MgZnAsBr (R3m)

MgZnAsBr was built from CdZnAsBr (R3m; itself made from ZnSe by substitution) by replacing Cd by Mg.

Method
We optimised the atoms and lattice with plane-wave PBEsol in VASP, keeping the symmetry. For comparison we relaxed it with the machine-learned potential MACE-MPA-0.

Computing times, on virtual CPUs of a shared server
Method | k-points | One run
PBEsol (VASP) | 11×11×11 | 1.8 min on 1 CPU
MACE-MPA-0 | n/a | 1.5 s on 1 CPU
One run is the wall time to compute the 4-atom cell from scratch, at fixed geometry with those k-points, plus any analysis of its bands, orbitals and charges, which differs between methods.

A machine-learned potential finds that this structure, once disturbed, distorts and gains at least 16 meV per atom. The formation energy's elemental references include the Br2 molecule.

Structure
data_MgZnAsBr
_symmetry_space_group_name_H-M 'R3m'
_symmetry_Int_Tables_number 160
_cell_length_a 4.357
_cell_length_b 4.357
_cell_length_c 19.793
_cell_angle_alpha 90
_cell_angle_beta 90
_cell_angle_gamma 120
loop_
_atom_site_label
_atom_site_fract_x
_atom_site_fract_y
_atom_site_fract_z
Zn1 0 0 0.9847
As1 0 0 0.8684
Br1 0 0 0.3772
Mg1 0 0 0.5197

Mg has 3 As at 2.53 and 1 Br at 2.82 Å; Zn has 1 As at 2.30 and 3 Br at 2.77 Å.

Properties
Property | PBEsol | MACE-MPA-0
Formation energy (eV/atom) | −0.463 | −0.549
Volume per atom (Å³) | 27.12 | 28.56

It has no band gap in PBEsol.

Stability
At 0 K, MACE-MPA-0 finds it unstable, with imaginary vibration at the zone centre (down to 58i cm⁻¹).